Relaxed structures from a DFT study of interstitial F in GeTe (R3m)

They can include metastable forms and reference structures, such as a clean host or a free molecule. Learned potentials proposed many of the starting structures, and made any amorphous part.

A periodic cell (FGe50Te50, charge -1), relaxed in r2SCAN+rVV10:
101
Lattice="10.4285 -6.0209 -7.205 0 12.0418 -7.205 10.4285 6.0209 7.205" pbc="T T T"
Ge 10.427 3.609 -10.824
Ge 8.344 7.215 -10.831
Ge 12.561 7.263 -10.696
F 14.621 8.482 -10.492
Te 10.394 -1.195 -9.392
Te 8.336 2.402 -9.367
Te 12.492 2.373 -9.357
Te 6.253 6.005 -9.373
Te 4.161 9.587 -9.4
Te 8.3 9.621 -9.36
Te 14.577 5.867 -9.25
Te 10.414 6.01 -9.345
Te 12.346 9.699 -9.232
Te 16.851 9.725 -9.211
Ge 8.352 -2.423 -7.206
Ge 10.449 1.182 -7.201
Ge 8.338 4.808 -7.224
Ge 12.505 4.792 -7.212
Ge 2.078 8.447 -7.201
Ge 10.405 8.422 -7.207
Ge 14.589 8.411 -7.236
Ge 6.249 8.452 -7.201
Ge 12.491 12.025 -7.216
Ge 16.687 12.034 -7.21
Te 10.452 -3.618 -5.776
Te 12.512 -0.054 -5.77
Te 8.332 -0.002 -5.761
Te 6.247 3.605 -5.774
Te 10.413 3.595 -5.751
Te 14.59 3.584 -5.751
Te 4.165 7.213 -5.757
Te 12.51 7.216 -5.772
Te 16.676 7.215 -5.774
Te 14.593 10.821 -5.768
Te 2.096 10.853 -5.765
Te 6.226 10.855 -5.768
Te 8.318 7.211 -5.744
Te 10.405 10.834 -5.747
Te 18.773 10.836 -5.746
Ge 6.237 -1.25 -3.663
Ge 4.157 2.394 -3.661
Ge 8.34 2.417 -3.653
Ge 2.055 6.013 -3.658
Ge 6.265 6.015 -3.653
Ge 14.59 13.211 -3.651
Ge 10.367 -1.186 -3.592
Ge 12.524 2.368 -3.615
Ge 16.649 2.371 -3.617
Ge 10.434 6.018 -3.639
Ge 14.591 6.006 -3.623
Ge 18.742 6.018 -3.646
Ge 4.162 9.581 -3.594
Ge 8.324 9.644 -3.61
Ge 12.496 9.627 -3.622
Ge 16.686 9.625 -3.624
Ge 10.393 13.23 -3.619
Ge 14.597 -1.426 -3.486
Ge 6.112 13.338 -3.485
Te 2.063 1.185 -2.206
Te 6.255 1.182 -2.202
Te 10.402 1.219 -2.151
Te 18.777 1.224 -2.151
Te 4.16 4.816 -2.202
Te 8.357 4.825 -2.184
Te 12.513 4.809 -2.164
Te 16.672 4.808 -2.165
Te 10.42 8.425 -2.159
Te 14.592 8.422 -2.162
Te 12.502 12.03 -2.168
Te 10.457 15.639 -2.156
Te 14.59 1.19 -2.132
Te 6.26 8.398 -2.149
Te 8.327 12.039 -2.14
Ge 4.159 -0.058 -0.156
Ge 2.051 3.601 -0.165
Ge 6.27 3.599 -0.166
Ge 8.315 0.002 -0.008
Ge 10.392 3.597 0
Ge 14.586 3.579 -0.047
Ge 4.159 7.184 0.001
Ge 8.303 7.198 0.002
Ge 12.508 7.218 -0.032
Ge 16.674 7.215 -0.03
Ge 6.242 10.818 -0.013
Ge 10.401 10.832 -0.037
Ge 14.587 10.832 -0.026
Ge 8.346 14.438 -0.005
Te 4.162 2.377 1.079
Te 8.297 2.4 1.434
Te 6.239 5.97 1.434
Te 10.426 6.017 1.439
Te 14.59 6.01 1.429
Te 8.337 9.617 1.445
Te 12.502 9.624 1.429
Te 12.499 2.411 1.452
Te 16.682 2.417 1.455
Te 10.438 13.232 1.457
Ge 12.513 4.771 3.539
Ge 10.406 8.439 3.546
Ge 8.393 4.844 3.612
Ge 10.429 6.02 7.196

A periodic cell (FGe50Te50, charge +1), relaxed in r2SCAN+rVV10:
101
Lattice="10.4285 -6.0209 -7.205 0 12.0418 -7.205 10.4285 6.0209 7.205" pbc="T T T"
Ge 12.806 7.368 -11.092
Ge 10.312 3.551 -10.704
Ge 8.245 7.118 -10.67
F 11.297 6.568 -10.322
Te 10.427 -1.22 -9.369
Te 8.267 2.283 -9.379
Te 12.497 2.401 -9.359
Te 6.118 6.005 -9.367
Te 14.611 6.029 -9.394
Te 4.161 9.632 -9.37
Te 12.541 9.622 -9.41
Te 16.69 9.632 -9.38
Te 8.333 9.612 -9.347
Te 9.75 5.624 -8.819
Ge 10.419 1.163 -7.243
Ge 12.479 4.84 -7.246
Ge 6.212 8.43 -7.236
Ge 10.429 8.38 -7.248
Ge 14.598 8.429 -7.232
Ge 18.765 8.458 -7.199
Ge 16.696 12.03 -7.209
Ge 8.315 4.818 -6.741
Te 10.462 -3.604 -5.796
Te 8.338 -0.018 -5.767
Te 12.51 -0.005 -5.77
Te 14.58 3.628 -5.79
Te 4.149 7.227 -5.756
Te 12.511 7.221 -5.76
Te 16.683 7.223 -5.757
Te 6.252 10.824 -5.771
Te 10.429 10.81 -5.787
Te 14.596 10.836 -5.767
Te 2.111 10.865 -5.782
Te 6.148 3.544 -5.718
Te 18.778 10.852 -5.738
Te 10.454 3.565 -5.649
Te 8.311 7.287 -5.643
Ge 18.748 5.966 -3.651
Ge 6.266 -1.226 -3.624
Ge 10.431 -1.248 -3.635
Ge 14.619 -1.196 -3.638
Ge 4.162 2.399 -3.584
Ge 8.364 2.397 -3.614
Ge 12.533 2.391 -3.581
Ge 16.686 2.38 -3.641
Ge 2.079 6.027 -3.618
Ge 6.262 6.044 -3.612
Ge 10.464 6.043 -3.599
Ge 14.601 6.008 -3.623
Ge 4.154 9.644 -3.629
Ge 12.508 9.646 -3.62
Ge 16.643 9.6 -3.642
Ge 8.346 9.677 -3.572
Ge 14.543 13.247 -3.643
Ge 6.277 13.256 -3.636
Ge 10.416 13.26 -3.641
Te 2.062 1.184 -2.158
Te 6.263 1.199 -2.172
Te 10.433 1.184 -2.164
Te 14.618 1.188 -2.153
Te 18.765 1.185 -2.173
Te 4.179 4.816 -2.169
Te 8.37 4.828 -2.182
Te 16.678 4.795 -2.164
Te 6.249 8.439 -2.155
Te 14.594 8.419 -2.159
Te 12.491 12.049 -2.16
Te 10.421 15.651 -2.175
Te 12.525 4.817 -2.145
Te 10.436 8.45 -2.139
Te 8.346 12.073 -2.144
Ge 4.2 -0.004 -0.063
Ge 2.093 3.631 -0.068
Ge 6.348 3.651 -0.105
Ge 8.346 -0.027 -0.034
Ge 12.514 -0.013 -0.036
Ge 10.437 3.599 -0.04
Ge 14.612 3.588 -0.01
Ge 18.791 3.595 -0.029
Ge 16.663 7.133 -0.043
Ge 4.168 7.232 -0.032
Ge 8.345 7.232 -0.042
Ge 12.504 7.211 -0.022
Ge 6.258 10.839 -0.031
Ge 10.417 10.846 0.003
Ge 14.517 10.851 -0.025
Ge 12.506 14.475 -0.017
Te 4.291 2.473 1.301
Te 8.363 2.397 1.416
Te 12.504 2.39 1.424
Te 6.266 6.033 1.419
Te 10.431 6.016 1.431
Te 14.595 5.996 1.446
Te 8.332 9.622 1.427
Te 16.703 2.386 1.463
Te 12.492 9.628 1.456
Te 10.418 13.285 1.48
Ge 8.339 4.804 3.561
Ge 12.495 4.81 3.574
Ge 10.413 8.407 3.58
Ge 10.437 6.027 7.187

A periodic cell (FGe50Te50, atomic moments summing to 0.7 μB), relaxed in r2SCAN+rVV10:
101
Lattice="10.4285 -6.0209 -7.205 0 12.0418 -7.205 10.4285 6.0209 7.205" pbc="T T T"
Ge 12.863 7.404 -11.146
Ge 10.317 3.623 -10.666
Ge 8.297 7.105 -10.657
F 11.27 6.619 -10.634
Te 10.419 -1.21 -9.362
Te 14.581 6.029 -9.386
Te 4.164 9.63 -9.36
Te 12.53 9.615 -9.412
Te 16.68 9.624 -9.371
Te 8.275 2.331 -9.332
Te 12.496 2.405 -9.345
Te 6.152 6.002 -9.329
Te 8.339 9.613 -9.345
Te 9.903 5.707 -8.834
Ge 10.419 1.193 -7.211
Ge 12.512 4.824 -7.233
Ge 6.243 8.419 -7.212
Ge 10.439 8.393 -7.248
Ge 14.605 8.431 -7.228
Ge 18.775 8.458 -7.195
Ge 16.707 12.032 -7.198
Ge 8.262 4.759 -6.935
Te 10.453 -3.562 -5.849
Te 8.327 -0.008 -5.751
Te 12.512 0 -5.768
Te 14.597 3.615 -5.756
Te 12.514 7.224 -5.764
Te 16.68 7.229 -5.753
Te 6.258 10.838 -5.77
Te 10.43 10.823 -5.773
Te 14.595 10.835 -5.755
Te 2.128 10.857 -5.818
Te 10.441 3.583 -5.685
Te 4.151 7.218 -5.746
Te 8.326 7.245 -5.693
Te 18.789 10.852 -5.732
Te 6.046 3.491 -5.606
Ge 6.271 -1.227 -3.621
Ge 10.426 -1.245 -3.643
Ge 14.616 -1.189 -3.634
Ge 4.172 2.403 -3.602
Ge 8.379 2.406 -3.638
Ge 12.527 2.396 -3.605
Ge 16.681 2.397 -3.631
Ge 2.079 6.03 -3.62
Ge 6.276 6.043 -3.636
Ge 10.469 6.041 -3.63
Ge 14.601 6.013 -3.618
Ge 18.747 5.995 -3.625
Ge 4.15 9.638 -3.629
Ge 12.512 9.637 -3.615
Ge 16.66 9.617 -3.618
Ge 8.349 9.654 -3.606
Ge 6.27 13.241 -3.628
Ge 10.421 13.24 -3.631
Ge 14.567 13.24 -3.627
Te 6.274 1.202 -2.178
Te 10.432 1.185 -2.169
Te 18.745 1.187 -2.154
Te 4.182 4.827 -2.173
Te 8.381 4.837 -2.203
Te 12.525 4.816 -2.152
Te 16.666 4.805 -2.156
Te 6.251 8.436 -2.164
Te 10.433 8.44 -2.151
Te 14.594 8.425 -2.151
Te 12.498 12.04 -2.155
Te 10.405 15.638 -2.157
Te 2.033 1.172 -2.129
Te 14.608 1.196 -2.15
Te 8.336 12.053 -2.146
Ge 4.216 0 -0.09
Ge 2.103 3.653 -0.102
Ge 6.369 3.666 -0.142
Ge 0.032 0.02 -0.045
Ge 8.355 -0.021 -0.035
Ge 12.519 -0.008 -0.031
Ge 10.442 3.596 -0.039
Ge 14.614 3.573 -0.003
Ge 18.782 3.619 -0.049
Ge 4.17 7.235 -0.029
Ge 8.345 7.237 -0.034
Ge 12.491 7.206 -0.015
Ge 16.624 7.176 0.027
Ge 6.255 10.842 -0.024
Ge 14.528 10.798 0.033
Ge 10.405 10.864 0
Ge 12.521 14.462 -0.027
Te 4.321 2.503 1.247
Te 8.363 2.409 1.416
Te 12.504 2.389 1.439
Te 6.272 6.035 1.413
Te 10.422 6.01 1.44
Te 8.324 9.635 1.441
Te 16.706 2.393 1.464
Te 14.559 5.973 1.471
Te 12.451 9.618 1.476
Te 10.423 13.275 1.471
Ge 8.334 4.803 3.574
Ge 12.49 4.807 3.601
Ge 10.411 8.405 3.602

A periodic cell (FGe25Te25, charge -1), relaxed in r2SCAN+rVV10:
51
Lattice="0 0 -10.8076 10.4285 6.0209 -3.6025 0 -12.0418 -3.6025" pbc="T T T"
Te 8.332 -7.21 -16.559
Te 10.42 -3.57 -16.562
F 7.92 -1.614 -15.204
Ge 6.205 -8.429 -14.521
Ge 8.303 -4.818 -14.391
Ge 10.267 -1.331 -14.298
Te 4.148 -9.613 -12.994
Te 2.03 -6.013 -12.99
Te 6.23 -6.045 -12.954
Te 6.259 1.144 -12.986
Te 10.354 1.156 -12.912
Te 4.033 -2.528 -12.76
Te 8.326 -2.55 -12.613
Ge 4.094 -7.234 -10.883
Ge 8.307 -7.198 -10.869
Ge 2.052 -3.622 -10.892
Ge 4.13 -0.015 -10.905
Ge 8.355 0.01 -10.895
Ge 6.228 -3.63 -10.822
Ge 10.359 -3.623 -10.84
Te 6.25 -8.41 -9.403
Te 2.08 -1.196 -9.357
Te 6.25 -1.201 -9.367
Te 8.358 2.464 -9.421
Te 2.08 -8.447 -9.334
Te 4.113 -4.84 -9.322
Te 8.337 -4.822 -9.3
Ge 0.016 -2.396 -7.352
Ge 4.207 -2.386 -7.364
Ge 6.289 1.283 -7.397
Ge 2.094 -5.98 -7.322
Ge 6.198 -6.028 -7.277
Ge 8.367 -2.309 -7.33
Ge 2.109 1.185 -7.267
Ge 10.388 -5.991 -7.242
Te 8.489 0.264 -6.083
Te 6.235 -3.636 -5.859
Te 0.014 -7.208 -5.754
Te 4.145 -7.228 -5.76
Te 2.15 -3.554 -5.844
Te 0.031 -0.012 -5.77
Te 4.268 0.011 -5.786
Ge 0.049 -4.658 -3.877
Ge 2.043 -8.432 -3.669
Ge 8.3 2.374 -3.67
Ge 4.087 -4.863 -3.625
Ge 6.159 -1.381 -3.604
Ge 2.09 -1.208 -3.612
Ge 4.139 2.36 -3.645
Te 0 -2.357 -2.18
Te 2.127 1.181 -2.109

A periodic cell (FGe50Te50, charge +1), relaxed in r2SCAN+rVV10:
101
Lattice="10.4285 -6.0209 -7.205 0 12.0418 -7.205 10.4285 6.0209 7.205" pbc="T T T"
Ge 10.43 3.535 -10.859
Ge 8.34 7.149 -10.836
Ge 12.485 7.148 -10.825
Te 10.429 -1.159 -9.375
Te 8.364 2.444 -9.353
Te 12.502 2.45 -9.367
Te 12.423 9.568 -9.37
Te 8.325 9.679 -9.352
Te 16.66 9.689 -9.354
Te 10.416 6.049 -9.348
Te 6.269 6.072 -9.343
Te 14.59 6.074 -9.347
Te 4.18 9.72 -9.321
Ge 12.527 4.74 -7.253
Ge 10.423 8.303 -7.251
Ge 14.589 8.336 -7.256
Ge 12.515 -2.415 -7.181
Ge 10.435 1.126 -7.213
Ge 8.361 4.737 -7.199
Ge 6.255 8.348 -7.232
Ge 4.161 11.991 -7.219
Ge 8.247 11.994 -7.226
Ge 12.492 12.034 -6.737
Te 10.422 -3.558 -5.757
Te 8.329 0.044 -5.761
Te 6.241 3.647 -5.766
Te 14.609 3.664 -5.792
Te 4.173 7.276 -5.761
Te 8.34 7.256 -5.753
Te 12.507 7.268 -5.767
Te 16.673 7.273 -5.771
Te 2.076 10.875 -5.768
Te 18.754 10.909 -5.785
Te 12.519 0.068 -5.725
Te 10.451 3.642 -5.732
Te 10.301 10.843 -5.673
Te 6.223 10.889 -5.736
Te 14.63 10.872 -5.624
Ge 16.985 2.526 -3.937
Ge 8.296 2.357 -3.667
Ge 2.081 5.944 -3.651
Ge 12.54 9.586 -3.653
Ge 10.383 -1.302 -3.65
Ge 6.258 -1.245 -3.613
Ge 4.173 2.358 -3.636
Ge 6.246 5.947 -3.635
Ge 10.448 5.93 -3.638
Ge 14.603 5.923 -3.648
Ge 18.803 5.997 -3.644
Ge 16.713 9.547 -3.61
Ge 4.158 9.552 -3.631
Ge 8.338 9.559 -3.602
Ge 6.243 13.188 -3.63
Ge 10.426 13.213 -3.612
Ge 14.653 13.214 -3.618
Ge 14.487 -1.317 -3.529
Ge 12.429 2.239 -3.449
F 15.47 1.822 -3.073
Te 18.764 1.273 -2.2
Te 4.161 4.858 -2.169
Te 8.344 4.868 -2.162
Te 16.714 4.87 -2.207
Te 10.435 8.491 -2.174
Te 14.605 8.474 -2.171
Te 8.332 12.084 -2.159
Te 12.53 12.118 -2.182
Te 10.281 1.238 -2.147
Te 2.088 1.285 -2.126
Te 6.249 1.267 -2.149
Te 12.51 4.847 -2.142
Te 6.221 8.469 -2.146
Te 10.405 15.723 -2.143
Te 13.94 0.831 -1.592
Ge 10.537 10.819 -0.153
Ge 8.382 7.181 -0.088
Ge 6.263 10.789 -0.082
Ge 14.609 10.764 -0.056
Ge 16.665 -0.023 -0.047
Ge 10.371 3.548 -0.033
Ge 14.585 3.478 -0.036
Ge 18.774 3.548 -0.036
Ge 6.253 3.587 -0.009
Ge 12.521 7.142 -0.046
Ge 4.183 7.176 -0.024
Ge 16.68 7.15 -0.041
Ge 8.337 14.398 -0.034
Ge 12.522 14.412 -0.031
Ge 10.444 18.001 -0.036
Te 8.45 9.751 1.292
Te 14.59 6.039 1.414
Te 6.297 6.124 1.42
Te 10.423 6.063 1.431
Te 12.53 9.686 1.413
Te 10.436 13.309 1.423
Te 4.164 2.504 1.486
Te 8.307 2.467 1.462
Te 16.687 2.457 1.452
Te 12.468 2.512 1.558
Ge 8.319 4.767 3.569
Ge 10.45 8.369 3.571
Ge 12.518 4.823 3.662

A periodic cell (FGe50Te50, charge +1), relaxed in r2SCAN+rVV10:
101
Lattice="10.4285 -6.0209 -7.205 0 12.0418 -7.205 10.4285 6.0209 7.205" pbc="T T T"
Ge 8.349 7.154 -10.869
Ge 10.425 3.543 -10.85
Ge 12.53 7.143 -10.806
Te 10.43 -1.158 -9.357
Te 8.33 2.425 -9.399
Te 12.5 2.454 -9.364
Te 10.407 6.05 -9.375
Te 6.269 6.067 -9.404
Te 4.171 9.697 -9.387
Te 8.335 9.681 -9.369
Te 12.501 9.658 -9.36
Te 16.676 9.67 -9.371
Te 14.617 6.044 -9.337
Ge 12.462 4.765 -7.274
Ge 6.252 8.355 -7.262
Ge 4.171 11.965 -7.26
Ge 8.395 -2.435 -7.223
Ge 6.258 1.204 -7.161
Ge 10.426 1.165 -7.225
Ge 8.339 4.769 -7.242
Ge 14.618 8.346 -7.247
Ge 10.415 8.361 -7.241
Ge 8.325 11.963 -7.24
Ge 12.511 11.978 -7.212
Ge 16.595 4.658 -7.064
Te 12.492 0.043 -5.755
Te 14.455 3.641 -5.761
Te 10.412 3.666 -5.759
Te 4.167 7.269 -5.777
Te 8.326 7.266 -5.775
Te 12.508 7.279 -5.773
Te 2.105 10.863 -5.758
Te 6.242 10.872 -5.769
Te 10.395 10.877 -5.757
Te 14.605 10.901 -5.784
Te 18.773 10.877 -5.783
Te 10.436 -3.57 -5.747
Te 8.346 0.084 -5.727
Te 6.257 3.69 -5.739
Te 16.677 7.256 -5.747
Ge 14.704 13.237 -3.755
Ge 12.557 9.588 -3.709
Ge 16.692 9.555 -3.661
Ge 6.269 13.168 -3.652
Ge 10.438 13.204 -3.688
Ge 10.418 -1.286 -3.635
Ge 14.59 -1.331 -3.647
Ge 6.259 -1.239 -3.639
Ge 4.186 2.351 -3.643
Ge 8.328 2.374 -3.62
Ge 12.416 2.368 -3.636
Ge 18.769 5.903 -3.637
Ge 2.091 5.959 -3.64
Ge 6.26 6.008 -3.587
Ge 10.428 6.004 -3.62
Ge 14.55 5.964 -3.641
Ge 4.179 9.559 -3.61
Ge 8.358 9.586 -3.635
Ge 16.664 2.399 -3.15
Te 12.624 12.155 -2.316
Te 6.241 1.242 -2.171
Te 2.067 1.272 -2.186
Te 4.16 4.867 -2.157
Te 12.482 4.874 -2.151
Te 10.479 8.529 -2.203
Te 14.595 8.472 -2.184
Te 8.352 12.091 -2.195
Te 10.413 15.704 -2.173
Te 14.474 1.207 -2.083
Te 10.39 1.252 -2.143
Te 8.333 4.909 -2.124
Te 16.641 4.921 -2.052
Te 6.264 8.494 -2.13
Te 18.797 1.233 -2.031
Ge 10.735 10.97 -0.327
Ge 16.713 -0.04 -0.053
Ge 8.341 14.352 -0.053
Ge 2.08 3.539 -0.032
Ge 6.226 3.533 -0.023
Ge 10.417 3.563 -0.034
Ge 14.604 3.59 -0.02
Ge 4.12 7.127 -0.05
Ge 12.488 7.183 -0.042
Ge 14.62 10.784 -0.04
Ge 12.543 14.416 -0.049
Ge 10.457 17.975 -0.013
Ge 8.215 7.132 0.09
F 9.224 10.177 0.469
Te 12.506 2.454 1.435
Te 16.701 2.482 1.416
Te 6.155 5.951 1.442
Te 14.575 6.091 1.449
Te 12.508 9.706 1.404
Te 10.442 13.285 1.393
Te 4.151 2.43 1.452
Te 8.331 2.456 1.45
Te 10.403 6.079 1.452
Te 7.687 9.276 2.001
Ge 8.332 4.723 3.55
Ge 12.502 4.77 3.559
Ge 10.409 8.407 3.552

A periodic cell (FGe25Te25, charge +1), relaxed in r2SCAN+rVV10:
51
Lattice="0 0 -10.8076 10.4285 6.0209 -3.6025 0 -12.0418 -3.6025" pbc="T T T"
Ge 8.228 -4.9 -14.361
Te 4.257 -9.58 -13.081
Te 0.056 -9.625 -12.954
Te 2.077 -6.022 -12.959
Te 6.142 -6.017 -12.993
Te 4.146 -2.393 -12.992
Te 8.341 -2.442 -12.966
Te 6.252 1.208 -12.971
Te 8.364 4.825 -12.954
Ge 2.366 -10.653 -11.089
Ge 6.27 3.609 -10.983
Ge 0.004 -7.249 -10.854
Ge 4.137 -7.14 -10.858
Ge 10.382 -3.717 -10.896
Ge 6.228 -3.62 -10.893
Ge 8.302 -0.075 -10.883
Ge 4.16 -0.021 -10.88
Ge 2.095 -3.608 -10.797
Ge 10.331 3.531 -10.772
F 0.97 -11.179 -9.902
Te 2.164 -8.359 -9.396
Te 6.257 -1.221 -9.355
Te 8.298 2.283 -9.398
Te 0.008 -4.797 -9.336
Te 4.204 -4.781 -9.335
Te 8.323 -4.779 -9.269
Te 2.109 -1.162 -9.318
Te 9.754 5.615 -8.894
Ge 2.06 -6.043 -7.279
Ge 6.267 1.127 -7.262
Ge 10.404 1.163 -7.295
Ge 6.261 -6.034 -7.232
Ge 4.145 -2.406 -7.237
Ge 8.348 -2.404 -7.203
Ge 8.323 4.79 -6.834
Te 0.006 -7.279 -5.804
Te 4.177 -7.246 -5.767
Te 4.199 0.02 -5.778
Te 2.065 -3.615 -5.743
Te 6.278 -3.613 -5.734
Te 8.36 0.011 -5.741
Te 6.202 3.576 -5.684
Ge 2.061 -8.423 -3.698
Ge 4.102 -4.83 -3.67
Ge 2.008 -1.212 -3.677
Ge 6.241 -1.237 -3.671
Ge 4.134 2.373 -3.641
Ge 8.337 2.41 -3.631
Te 0.033 -2.465 -2.06
Te 2.064 1.187 -2.132
Ge 0.03 0.008 -0.041

A periodic cell (FGe50Te50, charge +1), relaxed in r2SCAN+rVV10:
101
Lattice="10.4285 -6.0209 -7.205 0 12.0418 -7.205 10.4285 6.0209 7.205" pbc="T T T"
Ge 12.821 7.333 -11.144
Ge 10.321 3.499 -10.737
Ge 8.265 7.05 -10.645
F 11.308 6.68 -10.235
Te 8.251 2.346 -9.371
Te 12.489 2.467 -9.351
Te 6.108 6.056 -9.35
Te 14.597 6.093 -9.402
Te 4.17 9.69 -9.363
Te 12.549 9.696 -9.41
Te 16.686 9.679 -9.371
Te 10.414 -1.148 -9.345
Te 8.342 9.661 -9.341
Te 9.767 5.644 -8.789
Ge 10.418 1.111 -7.257
Ge 12.495 4.794 -7.248
Ge 10.408 8.282 -7.246
Ge 6.198 8.364 -7.238
Ge 14.599 8.364 -7.241
Ge 18.77 8.423 -7.179
Ge 8.348 11.958 -7.249
Ge 12.507 11.962 -7.248
Ge 16.69 11.962 -7.211
Ge 8.317 4.811 -6.729
Te 10.433 -3.561 -5.781
Te 8.334 0.045 -5.767
Te 12.498 0.052 -5.768
Te 14.583 3.688 -5.782
Te 16.675 7.284 -5.755
Te 2.114 10.943 -5.763
Te 6.251 10.88 -5.772
Te 10.416 10.853 -5.793
Te 14.582 10.884 -5.759
Te 6.126 3.62 -5.669
Te 4.134 7.289 -5.738
Te 12.511 7.274 -5.75
Te 18.771 10.907 -5.72
Te 10.459 3.65 -5.615
Te 8.296 7.331 -5.644
Ge 16.688 2.331 -3.654
Ge 8.365 2.36 -3.652
Ge 14.55 13.197 -3.664
Ge 6.277 -1.298 -3.632
Ge 10.435 -1.302 -3.643
Ge 14.633 -1.22 -3.641
Ge 4.161 2.332 -3.597
Ge 12.54 2.322 -3.612
Ge 14.596 5.947 -3.631
Ge 18.737 5.945 -3.617
Ge 2.07 5.963 -3.627
Ge 6.254 5.989 -3.61
Ge 10.479 5.989 -3.617
Ge 16.639 9.535 -3.65
Ge 4.15 9.585 -3.634
Ge 12.512 9.596 -3.61
Ge 6.281 13.184 -3.634
Ge 10.43 13.195 -3.638
Ge 8.346 9.642 -3.542
Te 18.761 1.249 -2.16
Te 6.259 1.271 -2.167
Te 10.433 1.253 -2.169
Te 4.16 4.863 -2.158
Te 8.355 4.894 -2.18
Te 10.419 15.697 -2.167
Te 2.046 1.247 -2.141
Te 14.623 1.248 -2.145
Te 16.668 4.846 -2.14
Te 12.524 4.871 -2.141
Te 6.234 8.502 -2.14
Te 10.434 8.521 -2.112
Te 14.579 8.48 -2.144
Te 8.345 12.123 -2.126
Te 12.505 12.11 -2.146
Ge 6.366 3.593 -0.155
Ge 4.203 -0.044 -0.075
Ge 10.438 3.542 -0.053
Ge 2.085 3.563 -0.079
Ge 14.617 3.536 0.009
Ge 18.783 3.534 -0.046
Ge 12.509 7.142 -0.027
Ge 16.679 7.099 -0.047
Ge 4.167 7.172 -0.032
Ge 8.35 7.186 -0.031
Ge 6.274 10.778 -0.036
Ge 10.417 10.784 -0.014
Ge 14.505 10.792 -0.021
Ge 12.509 14.425 -0.005
Ge 10.436 18.015 -0.014
Te 4.278 2.529 1.295
Te 12.495 2.446 1.441
Te 8.361 2.464 1.413
Te 6.267 6.088 1.425
Te 10.428 6.074 1.448
Te 8.332 9.671 1.439
Te 16.705 2.441 1.477
Te 14.596 6.055 1.456
Te 12.479 9.687 1.468
Te 10.422 13.346 1.491
Ge 8.338 4.737 3.556
Ge 12.5 4.742 3.569
Ge 10.414 8.347 3.574

A periodic cell (FGe25Te25, atomic moments summing to 0.7 μB), relaxed in r2SCAN+rVV10:
51
Lattice="0 0 -10.8076 10.4285 6.0209 -3.6025 0 -12.0418 -3.6025" pbc="T T T"
Te 8.294 -7.222 -16.527
Ge 6.314 -8.362 -14.515
Ge 8.351 -4.763 -14.532
Ge 10.384 -1.166 -14.481
Te 0.008 -9.589 -12.964
Te 4.206 -9.579 -12.985
Te 2.115 -5.98 -12.954
Te 6.329 -5.967 -12.983
Te 4.2 -2.371 -12.962
Te 8.355 -2.365 -12.966
Te 10.418 1.26 -12.988
Te 6.242 1.196 -12.922
Ge 8.686 -6.955 -11.156
Ge 2.158 -10.771 -11.022
Ge 2.076 -3.611 -10.879
Ge 6.265 -3.588 -10.868
Ge 4.16 0.047 -10.864
Ge 4.136 -7.273 -10.777
Ge 10.419 -3.497 -10.83
Ge 8.337 0.069 -10.839
F 7.303 -7.434 -9.978
Te 0.147 -11.914 -9.519
Te 2.032 -8.377 -9.402
Te 4.193 -4.804 -9.368
Te 8.428 -4.67 -9.404
Te 2.091 -1.171 -9.363
Te 6.27 -1.149 -9.36
Te 8.373 2.516 -9.331
Ge 6.203 -6.114 -7.293
Ge 2.059 -5.976 -7.295
Ge 10.414 -5.993 -7.263
Ge 0.013 -2.36 -7.306
Ge 4.149 -2.428 -7.283
Ge 8.321 -2.378 -7.285
Ge 6.196 1.207 -7.203
Ge 10.423 1.241 -7.249
Ge 4.029 -9.695 -7.052
Te 2.096 -3.567 -5.759
Te 6.272 -3.62 -5.803
Te 4.159 -0.043 -5.804
Te 4.138 -7.196 -5.72
Te 0.025 -7.137 -5.742
Te 8.344 0.056 -5.749
Te 1.932 -10.89 -5.579
Te 5.701 3.282 -5.314
Ge 2.091 -8.405 -3.654
Ge 4.183 -4.791 -3.652
Ge 6.247 -1.207 -3.698
Ge 8.239 2.439 -3.678
Ge 2.089 -1.214 -3.628
Te 0.027 -2.346 -2.192

A periodic cell (FGe25Te25, charge +1), relaxed in HSE06:
51
Lattice="0 0 -10.8076 10.4285 6.0209 -3.6025 0 -12.0418 -3.6025" pbc="T T T"
Ge 10.415 -1.235 -14.439
Ge 8.22 -4.894 -14.337
Te 0.063 -9.601 -12.979
Te 2.072 -6.014 -12.961
Te 6.149 -6.021 -12.976
Te 4.154 -2.39 -12.988
Te 6.262 1.225 -12.982
Te 8.388 4.84 -12.965
Te 8.326 -2.426 -12.946
Ge 6.293 3.628 -10.987
Ge 4.115 -7.176 -10.863
Ge 10.403 -3.668 -10.862
Ge 6.214 -3.625 -10.877
Ge 8.304 -0.053 -10.856
Ge 4.183 -0.027 -10.899
Ge 2.104 -3.624 -10.797
Ge 10.305 3.536 -10.737
F 0.915 -11.507 -10.213
Te 4.282 2.47 -9.51
Te 2.132 -8.415 -9.386
Te 2.143 -1.164 -9.372
Te 6.256 -1.219 -9.357
Te 8.292 2.315 -9.377
Te 6.185 -8.469 -9.293
Te 0.007 -4.803 -9.342
Te 4.199 -4.818 -9.332
Te 8.327 -4.759 -9.264
Te 9.767 5.636 -8.863
Ge 2.376 1.365 -7.507
Ge 2.054 -6.025 -7.26
Ge 6.28 1.128 -7.259
Ge 10.398 1.176 -7.273
Ge 6.279 -6.033 -7.223
Ge 4.142 -2.414 -7.233
Ge 8.344 -2.388 -7.191
Ge 8.314 4.8 -6.786
Te 0.006 -7.25 -5.783
Te 4.191 -7.231 -5.777
Te 4.209 0.029 -5.785
Te 2.061 -3.623 -5.744
Te 6.274 -3.614 -5.74
Te 8.364 0.022 -5.73
Ge 2.072 -8.411 -3.693
Ge 4.108 -4.824 -3.652
Ge 2.026 -1.206 -3.657
Ge 6.241 -1.236 -3.657
Ge 4.132 2.385 -3.616
Ge 8.344 2.43 -3.624
Te 0.041 -2.448 -2.061
Te 2.068 1.191 -2.132
Ge 0.046 0.027 -0.03
